Computed properties of ZrHf2IrSi4 (Pm)

ZrHf2IrSi4 was built from ZrTi2IrSi4 (Pm; itself made from TiSi by substitution) by replacing Ti by Hf.

VASP relaxed the cell in PBEsol, with PBE PAW potentials (Si, Zr_sv, Hf_pv, Ir), a 500 eV cutoff, Gaussian smearing of 0.1 eV. A copy was also relaxed with the machine-learned potential PET-OMat-S.

Computing times, on virtual CPUs of a shared server
Method | k-points | One run
PBEsol (VASP) | 8×10×6 | 3.7 min on 2 CPUs
SCAN (VASP) | 8×10×6 | 5.9 min on 4 CPUs
PET-OMat-S | n/a | under 1 s on 1 CPU
One run is the wall time to compute the 8-atom cell from scratch, at fixed geometry with those k-points, plus any analysis of its bands, orbitals and charges, which differs between methods.

The density of states is a broadened average over interpolated bands, and can be 20% or more from the value at the Fermi level itself.

data_ZrHf2IrSi4
_symmetry_space_group_name_H-M 'Pm'
_symmetry_Int_Tables_number 6
_cell_length_a 5.16
_cell_length_b 3.834
_cell_length_c 6.478
_cell_angle_alpha 90
_cell_angle_beta 92.74
_cell_angle_gamma 90
loop_
_atom_site_label
_atom_site_fract_x
_atom_site_fract_y
_atom_site_fract_z
Si1 0.8364 0.5 0.5155
Si2 0.1445 0 0.4439
Si3 0.3731 0 0.9635
Si4 0.6438 0.5 0.0727
Hf1 0.3628 0.5 0.6754
Hf2 0.1444 0.5 0.1748
Zr1 0.8787 0 0.8173
Ir1 0.6162 0 0.3368

Property | PBEsol | PET-OMat-S
Formation energy (eV/atom) | −0.721 | −0.652
Volume per atom (Å³) | 16.00 | 16.45
Bulk modulus (GPa) | n/a | 155
Density of states at E_F (states/eV per atom) | 0.40 | n/a

It has no band gap in PBEsol, and the states at the Fermi level are mainly Hf d, Zr d and Ir d.

At 0 K, PET-OMat-S finds no imaginary vibration in a supercell of 64 atoms.